Relaxed structures: ZnWO4

Sheets with different numbers of (010) layers were taken from layered ZnWO4, stacked as in the bulk. Each sheet stands free in vacuum, and its atoms and in-plane lattice relaxed.

A sheet of ZnWO4 (C2/c), 1 layer, relaxed in rVV10:
12
Lattice="4.8442 -0.0121 0 -0.45 4.8091 0 0 0 17.4792" pbc="T T F"
O 3.652 0.264 6.49
O 0.968 2.128 6.49
Zn 2.085 3.601 7.209
W -0.112 1.202 7.585
O 3.535 2.582 8.154
O 0.635 4.62 8.154
O 3.76 0.177 9.325
O 0.86 2.215 9.325
W -0.337 3.607 9.894
Zn 2.31 1.196 10.27
O 3.427 2.669 10.989
O 0.743 4.533 10.989

A sheet of ZnWO4 (C2/c), 2 layers, relaxed in rVV10:
24
Lattice="4.8606 -0.0059 0 -0.4455 4.8078 0 0 0 23.8227" pbc="T T F"
O 3.666 0.269 6.478
O 0.972 2.129 6.478
Zn 2.096 3.603 7.214
W -0.111 1.202 7.568
O 3.556 2.586 8.143
O 0.636 4.62 8.143
O 3.753 0.162 9.303
O 0.885 2.236 9.303
W -0.334 3.606 9.873
Zn 2.319 1.199 10.286
O 3.499 2.612 10.969
O 0.694 4.594 10.969
O 1.068 2.615 12.854
O 3.124 4.591 12.854
Zn -0.111 1.202 13.536
W 2.096 3.603 13.95
O 1.322 0.164 14.52
O 3.315 2.233 14.52
O 1.126 2.588 15.68
O 3.067 4.617 15.68
W 2.319 1.199 16.255
Zn -0.334 3.606 16.609
O 1.236 0.272 17.344
O 3.402 2.126 17.344

A sheet of ZnWO4 (C2/c), 3 layers, relaxed in rVV10:
36
Lattice="4.8664 -0.0048 0 -0.445 4.8077 0 0 0 30.1663" pbc="T T F"
O 3.671 0.269 6.476
O 0.973 2.13 6.476
Zn 2.099 3.603 7.212
W -0.111 1.202 7.564
O 3.561 2.586 8.139
O 0.638 4.62 8.139
O 3.757 0.162 9.299
O 0.886 2.237 9.299
W -0.334 3.606 9.869
Zn 2.322 1.2 10.281
O 3.504 2.612 10.963
O 0.695 4.595 10.963
O 1.071 2.614 12.84
O 3.128 4.593 12.84
Zn -0.111 1.202 13.54
W 2.099 3.603 13.933
O 1.329 0.162 14.509
O 3.315 2.237 14.509
O 1.106 2.566 15.658
O 3.093 4.641 15.658
W 2.322 1.2 16.233
Zn -0.334 3.606 16.626
O 1.294 0.21 17.326
O 3.35 2.189 17.326
O 3.727 0.208 19.203
O 0.917 2.191 19.203
Zn 2.099 3.603 19.886
W -0.111 1.202 20.297
O 3.535 2.566 20.867
O 0.664 4.641 20.867
O 3.784 0.183 22.027
O 0.86 2.217 22.027
W -0.334 3.606 22.602
Zn 2.322 1.2 22.954
O 3.449 2.673 23.69
O 0.75 4.534 23.69
